Relaxed structures: Li2Fe2PAs

In Li2Fe2PAs, one P atom in 4 was replaced by C, O or Se. All runs used one cell of 24 atoms, in which the atoms and the lattice relaxed.

Li2Fe2PAs (P4mm), spin-polarized, relaxed in PBE (VASP):
{"group": "P4mm", "cell": {"a": 3.737, "c": 5.994}, "sites": [["As", "1b", 0.5, 0.5, 0.2239], ["Fe", "2c", 0, 0.5, 0.9892], ["Li", "1a", 0, 0, 0.3421], ["Li", "1b", 0.5, 0.5, 0.6626], ["P", "1a", 0, 0, 0.7931]]}

C substituting for P in Li2Fe2PAs (P4mm), 1 in 4, spin-polarized, relaxed in PBE (VASP):
{"group": "I4mm", "cell": {"a": 7.409, "c": 12.021}, "sites": [["As", "8c", 0.2482, 0.2482, 0.3877], ["C", "2a", 0, 0, 0.0619], ["Fe", "8d", 0, 0.2393, 0.0105], ["Fe", "8d", 0, 0.2528, 0.506], ["Li", "2a", 0, 0, 0.3311], ["Li", "2a", 0, 0, 0.8296], ["Li", "4b", 0, 0.5, 0.3305], ["Li", "8c", 0.2446, 0.2446, 0.6703], ["P", "2a", 0, 0, 0.6038], ["P", "4b", 0, 0.5, 0.1075]]}

O substituting for P in Li2Fe2PAs (P4mm), 1 in 4, spin-polarized, relaxed in PBE (VASP):
{"group": "I4mm", "cell": {"a": 7.382, "c": 12.041}, "sites": [["As", "8c", 0.2476, 0.2476, 0.8864], ["Fe", "8d", 0, 0.2353, 0.013], ["Fe", "8d", 0, 0.256, 0.5019], ["Li", "2a", 0, 0, 0.3317], ["Li", "2a", 0, 0, 0.8244], ["Li", "4b", 0, 0.5, 0.3294], ["Li", "8c", 0.231, 0.231, 0.6705], ["O", "2a", 0, 0, 0.0872], ["P", "2a", 0, 0, 0.5961], ["P", "4b", 0, 0.5, 0.1073]]}

Se substituting for P in Li2Fe2PAs (P4mm), 1 in 4, spin-polarized, relaxed in PBE (VASP):
{"group": "I4mm", "cell": {"a": 7.52, "c": 11.98}, "sites": [["As", "8c", 0.2483, 0.2483, 0.8881], ["Fe", "8d", 0, 0.2517, 0.5027], ["Fe", "8d", 0, 0.252, 0.0057], ["Li", "2a", 0, 0, 0.339], ["Li", "2a", 0, 0, 0.8286], ["Li", "4b", 0, 0.5, 0.3277], ["Li", "8c", 0.2377, 0.2377, 0.6677], ["P", "2a", 0, 0, 0.598], ["P", "4b", 0, 0.5, 0.1026], ["Se", "2a", 0, 0, 0.1172]]}
